Computed properties of WMoFeB2 (Cmmm)

The starting structure is that of Mo2MnB2 (P4/mbm), with half of the Mo replaced by W and Mn replaced by Fe in one ordered arrangement.

The geometry is from PBEsol (VASP, 520 eV cutoff) under symmetry constraints. Single-point runs followed with r2SCAN (Quantum ESPRESSO). Values from the machine-learned potential SevenNet-l3i5 follow a separate relaxation.

Computing times, on virtual CPUs of a shared server
Method | k-points | One run
PBEsol (VASP) | 5×5×10 | not given
r2SCAN (Quantum ESPRESSO) | 5×5×10 | 17 min on 16 CPUs
SevenNet-l3i5 | n/a | 1.3 s on 1 CPU
One run is the wall time to compute the 10-atom cell from scratch, at fixed geometry with those k-points, plus any analysis of its bands, orbitals and charges, which differs between methods.

The density of states is a broadened average over interpolated bands, and can be 20% or more from the value at the Fermi level itself. The spins were started parallel, and another order may lie lower.

The crystal is orthorhombic (Cmmm). Its primitive cell in extended XYZ format, in Å:
10
Lattice="4.0373 -4.0317 0 4.0373 4.0317 0 0 0 3.1496" pbc="T T T"
B 4.037 0.922 0
B 4.037 -0.922 0
B 0.921 0 0
B 7.154 0 0
Fe 2.019 -2.016 0
Fe 2.019 2.016 0
Mo 4.037 -2.6 1.575
Mo 4.037 2.6 1.575
W 5.474 0 1.575
W 2.601 0 1.575

At 0 K, SevenNet-l3i5 finds no imaginary vibration in a supercell of 20 atoms.

Property | PBEsol | SevenNet-l3i5 | r2SCAN
Formation energy (eV/atom) | −0.470 | −0.415 | n/a
Spin moment per atom (μB) | 0.33 | n/a | 0.50
Volume per atom (Å³) | 10.25 | 10.53 | n/a
Bulk modulus (GPa) | n/a | 332 | n/a
Density of states at E_F (states/eV per atom) | 0.52 | n/a | 0.42

It has no band gap in PBEsol, and the states at the Fermi level are mainly Fe d and Mo d.